Relaxed structures: HfZr3O8

In HfZr3O8, one Zr atom in 12 (site 2 of 2) was replaced by V, Y or Nb. All runs used one cell of 48 atoms, in which the atoms and the lattice relaxed.

V substituting for Zr (site 2 of 2) in HfZr3O8 (Pmm2), 1 in 12, spin-polarized, relaxed in PBE:
{"group": "Fmm2", "cell": {"a": 14.308, "b": 14.554, "c": 10.621}, "sites": [["Hf", "8b", 0.25, 0.25, 0.1337], ["Hf", "8c", 0, 0.2453, 0.12], ["O", "8c", 0, 0.115, 0.4627], ["O", "8c", 0, 0.1172, 0.2087], ["O", "8c", 0, 0.1287, 0.7123], ["O", "8c", 0, 0.1533, 0.9592], ["O", "8d", 0.1031, 0, 0.037], ["O", "8d", 0.1131, 0, 0.7824], ["O", "8d", 0.1313, 0, 0.2819], ["O", "8d", 0.1315, 0, 0.5334], ["O", "16e", 0.1245, 0.2441, 0.278], ["O", "16e", 0.1294, 0.2356, 0.5323], ["O", "16e", 0.2386, 0.1168, 0.9744], ["O", "16e", 0.2459, 0.1243, 0.7238], ["V", "4a", 0, 0, 0.1463], ["Zr", "4a", 0, 0, 0.6208], ["Zr", "8d", 0.2358, 0, 0.1221], ["Zr", "16e", 0.1203, 0.1265, 0.8645], ["Zr", "16e", 0.1313, 0.1224, 0.3834]]}

Y substituting for Zr (site 2 of 2) in HfZr3O8 (Pmm2), 1 in 12, relaxed in PBE:
{"group": "Fmm2", "cell": {"a": 14.538, "b": 14.574, "c": 10.529}, "sites": [["Hf", "8b", 0.25, 0.25, 0.1249], ["Hf", "8d", 0.2499, 0, 0.1248], ["O", "8c", 0, 0.12, 0.9755], ["O", "8c", 0, 0.1257, 0.4714], ["O", "8c", 0, 0.1261, 0.2236], ["O", "8c", 0, 0.1329, 0.7327], ["O", "8d", 0.122, 0, 0.274], ["O", "8d", 0.127, 0, 0.7783], ["O", "8d", 0.1275, 0, 0.0267], ["O", "8d", 0.1339, 0, 0.5175], ["O", "16e", 0.123, 0.2493, 0.0314], ["O", "16e", 0.1315, 0.2491, 0.2807], ["O", "16e", 0.2493, 0.1321, 0.9693], ["O", "16e", 0.2498, 0.1233, 0.2183], ["Y", "4a", 0, 0, 0.6246], ["Zr", "4a", 0, 0, 0.124], ["Zr", "8c", 0, 0.2498, 0.1274], ["Zr", "16e", 0.1236, 0.1254, 0.8747], ["Zr", "16e", 0.1253, 0.1233, 0.375]]}

Nb substituting for Zr (site 2 of 2) in HfZr3O8 (Pmm2), 1 in 12, spin-polarized, relaxed in PBE:
{"group": "Fmm2", "cell": {"a": 14.456, "b": 14.464, "c": 10.546}, "sites": [["Hf", "8b", 0.25, 0.25, 0.1258], ["Hf", "8d", 0.2481, 0, 0.6265], ["Nb", "4a", 0, 0, 0.6243], ["O", "8c", 0, 0.1204, 0.719], ["O", "8c", 0, 0.1241, 0.9701], ["O", "8c", 0, 0.1256, 0.2206], ["O", "8c", 0, 0.1321, 0.4711], ["O", "8d", 0.1207, 0, 0.5313], ["O", "8d", 0.1244, 0, 0.2796], ["O", "8d", 0.1256, 0, 0.0297], ["O", "8d", 0.1331, 0, 0.7785], ["O", "16e", 0.123, 0.2474, 0.7774], ["O", "16e", 0.1269, 0.2471, 0.028], ["O", "16e", 0.2468, 0.1263, 0.2217], ["O", "16e", 0.2475, 0.1217, 0.4729], ["Zr", "4a", 0, 0, 0.1249], ["Zr", "8c", 0, 0.248, 0.6233], ["Zr", "16e", 0.124, 0.1263, 0.3727], ["Zr", "16e", 0.1264, 0.1237, 0.8773]]}
